Relaxed structures: Ca2TiPbO6

In Ca2TiPbO6, every Ti atom was replaced by Zr, Sn or Hf. Each began in the structure of Ca2TiPbO6, and the atoms and the lattice relaxed within its symmetry.

Ca2TiPbO6 (P4/mmm), unstable to distortion according to a learned potential, relaxed in PBEsol (VASP):
{"group": "P4/mmm", "cell": {"a": 4.036, "c": 8.04}, "sites": [["Ca", "2h", 0.5, 0.5, 0.2757], ["O", "2e", 0, 0.5, 0.5], ["O", "2f", 0, 0.5, 0], ["O", "2g", 0, 0, 0.2676], ["Pb", "1a", 0, 0, 0], ["Ti", "1b", 0, 0, 0.5]]}

Ca2TiPbO6 (P4/mmm), unstable to distortion according to a learned potential, relaxed in TPSS (VASP):
{"group": "P4/mmm", "cell": {"a": 4.082, "c": 8.104}, "sites": [["Ca", "2h", 0.5, 0.5, 0.2751], ["O", "2e", 0, 0.5, 0.5], ["O", "2f", 0, 0.5, 0], ["O", "2g", 0, 0, 0.2674], ["Pb", "1a", 0, 0, 0], ["Ti", "1b", 0, 0, 0.5]]}

Ca2ZrPbO6 (P4/mmm), unstable to distortion according to a learned potential, relaxed in TPSS (VASP):
{"group": "P4/mmm", "cell": {"a": 4.189, "c": 8.329}, "sites": [["Ca", "2h", 0.5, 0.5, 0.2536], ["O", "2e", 0, 0.5, 0.5], ["O", "2f", 0, 0.5, 0], ["O", "2g", 0, 0, 0.2553], ["Pb", "1a", 0, 0, 0], ["Zr", "1b", 0, 0, 0.5]]}

Ca2SnPbO6 (P4/mmm), unstable to distortion according to a learned potential, relaxed in PBEsol (VASP):
{"group": "P4/mmm", "cell": {"a": 4.108, "c": 8.237}, "sites": [["Ca", "2h", 0.5, 0.5, 0.2617], ["O", "2e", 0, 0.5, 0.5], ["O", "2f", 0, 0.5, 0], ["O", "2g", 0, 0, 0.258], ["Pb", "1a", 0, 0, 0], ["Sn", "1b", 0, 0, 0.5]]}

Ca2SnPbO6 (P4/mmm), unstable to distortion according to a learned potential, relaxed in TPSS (VASP):
{"group": "P4/mmm", "cell": {"a": 4.146, "c": 8.292}, "sites": [["Ca", "2h", 0.5, 0.5, 0.2632], ["O", "2e", 0, 0.5, 0.5], ["O", "2f", 0, 0.5, 0], ["O", "2g", 0, 0, 0.2588], ["Pb", "1a", 0, 0, 0], ["Sn", "1b", 0, 0, 0.5]]}

Ca2HfPbO6 (P4/mmm), unstable to distortion according to a learned potential, relaxed in TPSS (VASP):
{"group": "P4/mmm", "cell": {"a": 4.167, "c": 8.302}, "sites": [["Ca", "2h", 0.5, 0.5, 0.2569], ["Hf", "1b", 0, 0, 0.5], ["O", "2e", 0, 0.5, 0.5], ["O", "2f", 0, 0.5, 0], ["O", "2g", 0, 0, 0.2568], ["Pb", "1a", 0, 0, 0]]}

Ca2HfPbO6 (P4/mmm), held on the lattice of Ca2TiPbO6, relaxed in PBEsol (VASP):
{"group": "P4/mmm", "cell": {"a": 4.036, "c": 8.04}, "sites": [["Ca", "2h", 0.5, 0.5, 0.2548], ["Hf", "1b", 0, 0, 0.5], ["O", "2e", 0, 0.5, 0.5], ["O", "2f", 0, 0.5, 0], ["O", "2g", 0, 0, 0.2552], ["Pb", "1a", 0, 0, 0]]}

Ca2HfPbO6 (P4/mmm), held on the lattice of Ca2TiPbO6, relaxed in TPSS (VASP):
{"group": "P4/mmm", "cell": {"a": 4.082, "c": 8.105}, "sites": [["Ca", "2h", 0.5, 0.5, 0.2553], ["Hf", "1b", 0, 0, 0.5], ["O", "2e", 0, 0.5, 0.5], ["O", "2f", 0, 0.5, 0], ["O", "2g", 0, 0, 0.2561], ["Pb", "1a", 0, 0, 0]]}
